Relaxed structures: Ti2TaSb

One point defect at a time was put into Ti2TaSb: Ti-on-Sb antisite; Sb-on-Ta antisite. The perfect cell has 32 atoms. Its lattice was held, and the atoms relaxed.

A neutral Ti-on-Sb antisite in Ti2TaSb (P42/mmc), 32-atom cell, relaxed in r2SCAN:
{"group": "Immm", "cell": {"a": 10.394, "b": 10.394, "c": 10.579}, "sites": [["Sb", "2b", 0, 0.5, 0.5], ["Sb", "2c", 0, 0, 0.5], ["Sb", "2d", 0, 0.5, 0], ["Sb", "8k", 0.25, 0.25, 0.25], ["Ta", "8l", 0, 0.2427, 0.1235], ["Ta", "8l", 0, 0.2503, 0.3761], ["Ti", "2a", 0, 0, 0], ["Ti", "8m", 0.1205, 0.5, 0.2511], ["Ti", "8m", 0.1252, 0, 0.2434], ["Ti", "8n", 0.2434, 0.127, 0], ["Ti", "8n", 0.2488, 0.1249, 0.5]]}

A neutral Ti-on-Sb antisite in Ti2TaSb (P42/mmc), 32-atom cell, relaxed in PBEsol:
{"group": "Immm", "cell": {"a": 10.304, "b": 10.304, "c": 10.508}, "sites": [["Sb", "2b", 0, 0.5, 0.5], ["Sb", "2c", 0, 0, 0.5], ["Sb", "2d", 0, 0.5, 0], ["Sb", "8k", 0.25, 0.25, 0.25], ["Ta", "8l", 0, 0.2428, 0.1235], ["Ta", "8l", 0, 0.2499, 0.3758], ["Ti", "2a", 0, 0, 0], ["Ti", "8m", 0.1205, 0.5, 0.2512], ["Ti", "8m", 0.1248, 0, 0.2441], ["Ti", "8n", 0.244, 0.1269, 0], ["Ti", "8n", 0.2493, 0.1251, 0.5]]}

A neutral Sb-on-Ta antisite in Ti2TaSb (P42/mmc), 32-atom cell, relaxed in r2SCAN:
{"group": "I-4m2", "cell": {"a": 10.394, "c": 10.579}, "sites": [["Sb", "2a", 0, 0, 0], ["Sb", "8i", 0, 0.2512, 0.3741], ["Sb", "8i", 0, 0.2612, 0.8653], ["Ta", "2b", 0, 0, 0.5], ["Ta", "2c", 0, 0.5, 0.25], ["Ta", "2d", 0, 0.5, 0.75], ["Ta", "4e", 0, 0, 0.2545], ["Ta", "4f", 0, 0.5, 0.0021], ["Ti", "16j", 0.1233, 0.2511, 0.1254], ["Ti", "16j", 0.1263, 0.2482, 0.6229]]}

A neutral Sb-on-Ta antisite in Ti2TaSb (P42/mmc), 32-atom cell, relaxed in PBEsol:
{"group": "I-4m2", "cell": {"a": 10.304, "c": 10.508}, "sites": [["Sb", "2a", 0, 0, 0], ["Sb", "8i", 0, 0.2509, 0.3739], ["Sb", "8i", 0, 0.2603, 0.8653], ["Ta", "2b", 0, 0, 0.5], ["Ta", "2c", 0, 0.5, 0.25], ["Ta", "2d", 0, 0.5, 0.75], ["Ta", "4e", 0, 0, 0.2545], ["Ta", "4f", 0, 0.5, 0.0021], ["Ti", "16j", 0.1231, 0.2512, 0.1249], ["Ti", "16j", 0.1262, 0.2485, 0.6228]]}
